Computed properties of BeCdSi2P4 (I-4)

The starting structure is that of CdGeAs2 (I-42d), with half of the Cd replaced by Be and As replaced by P and Ge replaced by Si in one ordered arrangement.

How was it computed?
We optimised the atoms and lattice with plane-wave PBE in VASP, keeping the symmetry. We then ran the hybrid HSE06@PBE (GPAW) on the result. For comparison we relaxed it with the machine-learned potential PET-OMat-S.

Computing times, on virtual CPUs of a shared server
Method | k-points | One run
PBE (VASP) | 7×7×7 | not given
r2SCAN (VASP) | 7×7×7 | not given
HSE06@PBE (GPAW) | 4×4×4 | 3 min on 2 CPUs
PET-OMat-S | n/a | under 1 s on 1 CPU
One run is the wall time to compute the 8-atom cell from scratch, at fixed geometry with those k-points, plus any analysis of its bands, orbitals and charges, which differs between methods.

The formation energy's elemental references include orthorhombic P. In PBE, the conduction edge lies off the points of symmetry and was only roughly located, which at times puts the electron mass 10% or more off.

What does the calculation predict?
Property | Method and value
Band gap (eV) | PBE gives 1.37, HSE06@PBE gives 2.07
Formation energy (eV/atom) | PBE gives −0.256, PET-OMat-S gives −0.263
Volume per atom (Å³) | PBE gives 19.16, PET-OMat-S gives 19.17
Bulk modulus (GPa) | PBE gives 83, PET-OMat-S gives 82
Harmonic-mean electron mass (m_e) | PBE gives 0.354
Harmonic-mean hole mass (m_e) | PBE gives 0.31

In PBE the gap is indirect; the valence edge is mainly P p.

What is known of its stability?
At 0 K, PBE finds no imaginary vibration at the zone centre.

Where are the atoms?
The crystal is tetragonal (I-4). Its primitive cell in fractional coordinates:
a, b, c = 6.501, 6.501, 6.501 Å; α, β, γ = 130.96°, 130.96°, 71.87°
Be 0.25 0.75 0.5
Si 0 0 0
Si 0.75 0.25 0.5
P 0.9117 0.3703 0.0098
P 0.6297 0.6394 0.5413
P 0.3606 0.9019 0.9902
P 0.0981 0.0883 0.4587
Cd 0.5 0.5 0

Be has 4 P at 2.23 Å; Cd has 4 P at 2.51 Å; Si has 4 P at 2.26 to 2.29 Å.